Relaxed structures: HgSiN2

In HgSiN2, every Hg atom was replaced by Zn or Cd. Each began in the structure of HgSiN2, and the atoms and the lattice relaxed within its symmetry.

HgSiN2 (R3m), relaxed in r2SCAN (VASP):
{"group": "R3m", "cell": {"a": 3.121, "c": 17.726}, "sites": [["Hg", "3a", 0, 0, 0.5072], ["N", "3a", 0, 0, 0.0983], ["N", "3a", 0, 0, 0.6378], ["Si", "3a", 0, 0, 0.0068]]}

CdSiN2 (R3m), relaxed in r2SCAN (VASP):
{"group": "R3m", "cell": {"a": 3.134, "c": 17.224}, "sites": [["Cd", "3a", 0, 0, 0.4965], ["N", "3a", 0, 0, 0.363], ["N", "3a", 0, 0, 0.8983], ["Si", "3a", 0, 0, 0.9923]]}

CdSiN2 (R3m), held on the lattice of HgSiN2, relaxed in r2SCAN (VASP):
{"group": "R3m", "cell": {"a": 3.122, "c": 17.725}, "sites": [["Cd", "3a", 0, 0, 0.503], ["N", "3a", 0, 0, 0.1007], ["N", "3a", 0, 0, 0.6377], ["Si", "3a", 0, 0, 0.0086]]}

CdSiN2 (R3m), held on the lattice of HgSiN2, relaxed in PBEsol (VASP):
{"group": "R3m", "cell": {"a": 3.121, "c": 17.607}, "sites": [["Cd", "3a", 0, 0, 0.5033], ["N", "3a", 0, 0, 0.1014], ["N", "3a", 0, 0, 0.6371], ["Si", "3a", 0, 0, 0.0082]]}
